Relaxed structures: AuRhS2

In AuRhS2, a fraction x of the Rh atoms was replaced by Al. Every composition used one cell of 12 atoms with 3 of these sites, and the atoms and the lattice relaxed.

AuRhS2 (R-3m), relaxed in r2SCAN:
{"group": "R-3m", "cell": {"a": 3.548, "c": 20.896}, "sites": [["Au", "3b", 0, 0, 0.5], ["Rh", "3a", 0, 0, 0], ["S", "6c", 0, 0, 0.3901]]}

Au3AlRh2S6 (C2/m), relaxed in PBEsol:
{"group": "C2/m", "cell": {"a": 6.067, "b": 10.516, "c": 7.289, "beta": 106.62}, "sites": [["Al", "2a", 0, 0, 0], ["Au", "2d", 0, 0.5, 0.5], ["Au", "4h", 0, 0.1849, 0.5], ["Rh", "4g", 0, 0.3329, 0], ["S", "4i", 0.104, 0.5, 0.8276], ["S", "8j", 0.1098, 0.1703, 0.8266]]}

Au3Al2RhS6 (C2/m), relaxed in PBEsol:
{"group": "C2/m", "cell": {"a": 6.055, "b": 10.507, "c": 7.361, "beta": 106.44}, "sites": [["Al", "4g", 0, 0.3337, 0], ["Au", "2d", 0, 0.5, 0.5], ["Au", "4h", 0, 0.1517, 0.5], ["Rh", "2a", 0, 0, 0], ["S", "4i", 0.1116, 0.5, 0.8234], ["S", "8j", 0.1036, 0.1631, 0.8236]]}
